Relaxed structures: Co4NiVS8

One point defect at a time was put into Co4NiVS8: S vacancy (next to 4 Co); Ni-on-S antisite (next to 4 Co); V-on-Co antisite (4-fold site). The perfect cell has 28 atoms. Its lattice was held, and the atoms relaxed.

A neutral S vacancy (next to 4 Co) in Co4NiVS8 (R3m), 28-atom cell, spin-polarized, relaxed in PBEsol:
27
Lattice="3.3481 -5.7991 0 -6.6963 0 0 -3.3481 1.933 -10.2289" pbc="T T T"
Ni 0 -3.866 -10.218
S -5.028 -2.903 -9.446
S -1.668 -2.903 -9.446
S -3.348 0.007 -9.446
Co -3.348 -3.746 -8.298
Co -4.918 -1.027 -8.298
Co -1.778 -1.027 -8.298
S -3.348 -1.933 -7.131
S -6.696 -1.74 -7.1
S -8.203 0.87 -7.1
S -5.189 0.87 -7.1
Co 0 -3.866 -6.499
V -6.696 0 -5.341
Ni -3.348 -1.933 -5.083
S 0 -3.866 -4.378
S -3.348 -3.867 -4.333
S -5.023 -0.966 -4.333
S -1.673 -0.966 -4.333
Co -1.704 -4.85 -3.237
Co 1.704 -4.85 -3.237
Co 0 -1.899 -3.237
S -6.696 0 -2.075
S -5.154 -2.975 -1.936
S -1.543 -2.975 -1.936
S -3.348 0.152 -1.936
Co -3.348 -1.933 -1.257
V 0 -3.866 -0.188

A neutral S vacancy (next to 4 Co) in Co4NiVS8 (R3m), 28-atom cell, spin-polarized, relaxed in r2SCAN (doubtful):
27
Lattice="3.3972 -5.8841 0 -6.7944 0 0 -3.3972 1.9614 -10.5333" pbc="T T T"
Ni 0 -3.923 -10.513
S -5.09 -2.939 -9.753
S -1.704 -2.939 -9.753
S -3.397 -0.007 -9.753
Co -3.397 -3.804 -8.544
Co -4.993 -1.04 -8.544
Co -1.802 -1.04 -8.544
S -6.794 -1.738 -7.355
S -8.299 0.869 -7.355
S -5.29 0.869 -7.355
S -3.397 -1.961 -7.293
Co 0 -3.923 -6.691
V -6.794 0 -5.538
Ni -3.397 -1.961 -5.223
S -3.397 -3.947 -4.452
S -5.117 -0.969 -4.452
S -1.678 -0.969 -4.452
S 0 -3.923 -4.449
Co -1.724 -4.918 -3.297
Co 1.724 -4.918 -3.297
Co 0 -1.932 -3.297
S -6.794 0 -2.114
S -5.249 -3.03 -1.987
S -1.546 -3.03 -1.987
S -3.397 0.176 -1.987
Co -3.397 -1.961 -1.347
V 0 -3.923 -0.208

A neutral Ni-on-S antisite (next to 4 Co) in Co4NiVS8 (R3m), 28-atom cell, spin-polarized, relaxed in PBEsol:
28
Lattice="3.3481 -5.7991 0 -6.6963 0 0 -3.3481 1.933 -10.2289" pbc="T T T"
Ni 0 -3.866 -10.215
S -5.029 -2.904 -9.435
S -1.667 -2.904 -9.435
Ni -6.696 0 -9.439
S -3.348 0.008 -9.435
Co -3.348 -3.786 -8.314
Co -4.953 -1.006 -8.314
Co -1.743 -1.006 -8.314
S -3.348 -1.933 -7.115
S -6.696 -1.747 -7.084
S -8.209 0.873 -7.084
S -5.183 0.873 -7.084
Co 0 -3.866 -6.499
V -6.696 0 -5.334
Ni -3.348 -1.933 -5.04
S 0 -3.866 -4.386
S -3.348 -3.867 -4.331
S -5.023 -0.966 -4.331
S -1.673 -0.966 -4.331
Co -1.704 -4.85 -3.244
Co 1.704 -4.85 -3.244
Co 0 -1.899 -3.244
S -6.696 0 -2.072
S -5.177 -2.989 -1.928
S -1.519 -2.989 -1.928
S -3.348 0.179 -1.928
Co -3.348 -1.933 -1.418
V 0 -3.866 -0.173

A neutral Ni-on-S antisite (next to 4 Co) in Co4NiVS8 (R3m), 28-atom cell, spin-polarized, relaxed in r2SCAN (doubtful):
28
Lattice="3.3972 -5.8841 0 -6.7944 0 0 -3.3972 1.9614 -10.5333" pbc="T T T"
Ni 0 -3.923 -10.514
S -5.089 -2.938 -9.738
S -1.706 -2.938 -9.738
Ni -6.794 0 -9.664
S -3.397 -0.008 -9.738
Co -3.397 -3.846 -8.56
Co -5.029 -1.019 -8.56
Co -1.765 -1.019 -8.56
S -3.397 -1.961 -7.318
S -6.794 -1.74 -7.338
S -8.301 0.87 -7.338
S -5.287 0.87 -7.338
Co 0 -3.923 -6.682
V -6.794 0 -5.51
Ni -3.397 -1.961 -5.192
S -3.397 -3.939 -4.473
S 0 -3.923 -4.454
S -5.11 -0.973 -4.473
S -1.685 -0.973 -4.473
Co -1.731 -4.922 -3.31
Co 1.731 -4.922 -3.31
Co 0 -1.924 -3.31
S -6.794 0 -2.119
S -5.269 -3.042 -1.997
S -1.526 -3.042 -1.997
S -3.397 0.199 -1.997
Co -3.397 -1.961 -1.416
V 0 -3.923 -0.193

A neutral V-on-Co antisite (4-fold site) in Co4NiVS8 (R3m), 28-atom cell, spin-polarized, relaxed in PBEsol:
28
Lattice="3.3481 -5.7991 0 -6.6963 0 0 -3.3481 1.933 -10.2289" pbc="T T T"
Ni 0 -3.866 -10.223
S -5.034 -2.907 -9.417
S -1.662 -2.907 -9.417
S -6.696 0 -9.405
S -3.348 0.014 -9.417
Co -3.348 -3.822 -8.31
Co -4.984 -0.989 -8.31
Co -1.712 -0.989 -8.31
S -3.348 -1.933 -7.176
S -6.696 -1.777 -7.007
S -8.235 0.889 -7.007
S -5.157 0.889 -7.007
Co 0 -3.866 -6.501
V -6.696 0 -5.313
Ni -3.348 -1.933 -5.092
S 0 -3.866 -4.425
S -3.348 -3.856 -4.347
S -5.013 -0.972 -4.347
S -1.683 -0.972 -4.347
Co -1.702 -4.849 -3.284
Co 1.702 -4.849 -3.284
Co 0 -1.901 -3.284
S -6.696 0 -2.094
S -5.235 -3.022 -1.953
S -1.461 -3.022 -1.953
S -3.348 0.246 -1.953
V -3.348 -1.933 -1.381
V 0 -3.866 -0.139

A neutral V-on-Co antisite (4-fold site) in Co4NiVS8 (R3m), 28-atom cell, spin-polarized, relaxed in r2SCAN (doubtful):
28
Lattice="3.3972 -5.8841 0 -6.7944 0 0 -3.3972 1.9614 -10.5333" pbc="T T T"
Ni 0 -3.923 -10.511
S -5.094 -2.941 -9.728
S -1.7 -2.941 -9.728
S -6.794 0 -9.708
S -3.397 -0.002 -9.728
Co -3.397 -3.882 -8.566
Co -5.06 -1.001 -8.566
Co -1.734 -1.001 -8.566
S -3.397 -1.961 -7.38
S -6.794 -1.766 -7.275
S -8.324 0.883 -7.275
S -5.265 0.883 -7.275
Co 0 -3.923 -6.659
V -6.794 0 -5.494
Ni -3.397 -1.961 -5.244
S -3.397 -3.929 -4.479
S 0 -3.923 -4.463
S -5.101 -0.978 -4.479
S -1.694 -0.978 -4.479
Co -1.726 -4.92 -3.334
Co 1.726 -4.92 -3.334
Co 0 -1.929 -3.334
S -6.794 0 -2.131
S -5.304 -3.062 -1.993
S -1.491 -3.062 -1.993
S -3.397 0.24 -1.993
V -3.397 -1.961 -1.425
V 0 -3.923 -0.165
